Relaxed structures: RbC

In RbC, every C atom was replaced by Si or Ge. Each began in the structure of RbC, and the atoms and the lattice relaxed within its symmetry.

RbC (P-62m), relaxed in AM05 (VASP):
{"group": "P-62m", "cell": {"a": 8.138, "c": 5.786}, "sites": [["C", "2e", 0, 0, 0.3904], ["C", "4h", "1/3", "2/3", 0.1097], ["Rb", "3f", 0, 0.2683, 0], ["Rb", "3g", 0, 0.5972, 0.5]]}

RbSi (P-62m), relaxed in r2SCAN (our DFT code):
{"group": "P-62m", "cell": {"a": 9.438, "c": 7.236}, "sites": [["Rb", "3f", 0, 0.2731, 0], ["Rb", "3g", 0, 0.601, 0.5], ["Si", "2e", 0, 0, 0.3539], ["Si", "4h", "1/3", "2/3", 0.1468]]}

RbSi (P-62m), relaxed in PBEsol (our DFT code):
{"group": "P-62m", "cell": {"a": 9.29, "c": 7.112}, "sites": [["Rb", "3f", 0, 0.2739, 0], ["Rb", "3g", 0, 0.6018, 0.5], ["Si", "2e", 0, 0, 0.3506], ["Si", "4h", "1/3", "2/3", 0.1501]]}

RbSi (P-62m), relaxed in AM05 (VASP):
{"group": "P-62m", "cell": {"a": 9.443, "c": 7.216}, "sites": [["Rb", "3f", 0, 0.2753, 0], ["Rb", "3g", 0, 0.605, 0.5], ["Si", "2e", 0, 0, 0.3527], ["Si", "4h", "1/3", "2/3", 0.148]]}

RbGe (P-62m), relaxed in r2SCAN (our DFT code):
{"group": "P-62m", "cell": {"a": 9.468, "c": 7.286}, "sites": [["Ge", "2e", 0, 0, 0.349], ["Ge", "4h", "1/3", "2/3", 0.1519], ["Rb", "3f", 0, 0.2724, 0], ["Rb", "3g", 0, 0.5988, 0.5]]}

RbGe (P-62m), relaxed in PBEsol (our DFT code):
{"group": "P-62m", "cell": {"a": 9.337, "c": 7.184}, "sites": [["Ge", "2e", 0, 0, 0.3458], ["Ge", "4h", "1/3", "2/3", 0.1551], ["Rb", "3f", 0, 0.273, 0], ["Rb", "3g", 0, 0.5994, 0.5]]}

RbGe (P-62m), relaxed in AM05 (VASP):
{"group": "P-62m", "cell": {"a": 9.494, "c": 7.281}, "sites": [["Ge", "2e", 0, 0, 0.348], ["Ge", "4h", "1/3", "2/3", 0.1528], ["Rb", "3f", 0, 0.2742, 0], ["Rb", "3g", 0, 0.6025, 0.5]]}
